Computed properties of W6MoN7 (P-6m2)

The starting structure is that of WN (P-6m2), with 1/7 of the W replaced by Mo in one ordered arrangement.

Structure relaxed by r2SCAN in our DFT code. Relaxed separately: PBEsol (our DFT code), the machine-learned potential PET-MAD-S 1.6 and r2SCAN+D3(BJ)-ATM (our DFT code).

Computing times, on virtual CPUs of a shared Intel Xeon (Granite Rapids) server
Method | k-points | One run
r2SCAN (our DFT code) | 14×14×2 | 2.4 min on 2 CPUs
r2SCAN (VASP) | 14×14×2 | not given
PBEsol (our DFT code) | 14×14×2 | 3.3 min on 1 CPU
r2SCAN+D3(BJ)-ATM (our DFT code) | 14×14×2 | 87 s on 1 CPU
PET-MAD-S 1.6 | n/a | under 1 s on 1 CPU
One run is the wall time to compute the 14-atom cell from scratch, at fixed geometry with those k-points, plus any analysis of its bands, orbitals and charges, which differs between methods.

The density of states is a broadened average over interpolated bands, and can be 20% or more from the value at the Fermi level itself.

Property | Method and value
Formation energy (eV/atom) | r2SCAN gives −0.199, PBEsol gives −0.316, PET-MAD-S 1.6 gives −0.227, r2SCAN+D3(BJ)-ATM gives −0.241
Bulk modulus (GPa) | PET-MAD-S 1.6 gives 338
Density of states within 0.4 eV of E_F (states/eV per atom) | r2SCAN gives 0.51, PBEsol gives 0.51, r2SCAN+D3(BJ)-ATM gives 0.50

At 0 K, PET-MAD-S 1.6 finds no imaginary vibration in a supercell of 56 atoms.

The crystal is hexagonal (P-6m2). Its primitive cell in extended XYZ format, in Å:
14
Lattice="2.8519 0 0 -1.426 2.4698 0 0 0 20.2308" pbc="T T T"
N 1.426 0.823 17.324
N 1.426 0.823 0
N 1.426 0.823 2.907
N 1.426 0.823 5.789
N 1.426 0.823 8.596
N 1.426 0.823 11.635
N 1.426 0.823 14.442
Mo 0 0 10.115
W 0 0 18.783
W 0 0 1.448
W 0 0 4.342
W 0 0 7.229
W 0 0 13.002
W 0 0 15.889